Relaxed structures: ZnGeP2

Films of ZnGeP2 with (110) faces were cut to different thicknesses. Each has the bulk's composition, and bare surfaces. The in-plane lattice was held at the bulk's, and all atoms relaxed.

The (110) surface of ZnGeP2 (I-42d), 3.9 Å film, relaxed in PBE (VASP):
8
Lattice="6.6718 0.0017 0 -2.1384 6.3198 0 0 0 14.9692" pbc="T T F"
P 0.998 4.055 6.127
P 5.405 0.907 6.529
Ge 1.312 6.071 7.08
Zn -0.851 3.19 7.271
Zn 2.485 3.191 7.699
Ge -2.024 6.07 7.89
P 2.069 0.906 8.44
P 4.334 4.056 8.842

The (110) surface of ZnGeP2 (I-42d), 5.8 Å film, relaxed in PBE (VASP):
12
Lattice="6.6718 0.0017 0 -2.1384 6.3198 0 0 0 16.9153" pbc="T T F"
P 1.158 3.985 6.21
P 5.556 0.713 6.402
Zn -0.895 3.052 6.874
Ge 1.315 6.121 6.86
P 2.107 0.935 8.39
Ge 6.56 0.082 8.458
Zn 1.993 3.357 8.458
P 4.323 4.026 8.525
Zn 1.356 6.19 10.041
Ge -0.842 3.113 10.055
P 5.641 0.83 10.513
P 1.13 3.947 10.705

The (110) surface of ZnGeP2 (I-42d), 7.8 Å film, relaxed in PBE (VASP):
16
Lattice="6.6718 0.0017 0 -2.1384 6.3198 0 0 0 18.8613" pbc="T T F"
P 1.195 3.993 6.178
P 5.546 0.72 6.409
Zn -0.816 3.05 6.911
Ge 1.344 6.088 6.965
Zn 2.15 3.311 8.31
Ge 6.579 0.054 8.409
P 2.121 0.899 8.47
P 4.42 4.012 8.493
P 5.489 0.852 10.368
P 1.052 4.059 10.391
Ge 5.51 3.214 10.453
Zn 3.219 0.151 10.551
Ge 2.413 2.928 11.896
Zn -1.885 6.21 11.95
P 4.476 3.88 12.452
P 2.264 0.833 12.683
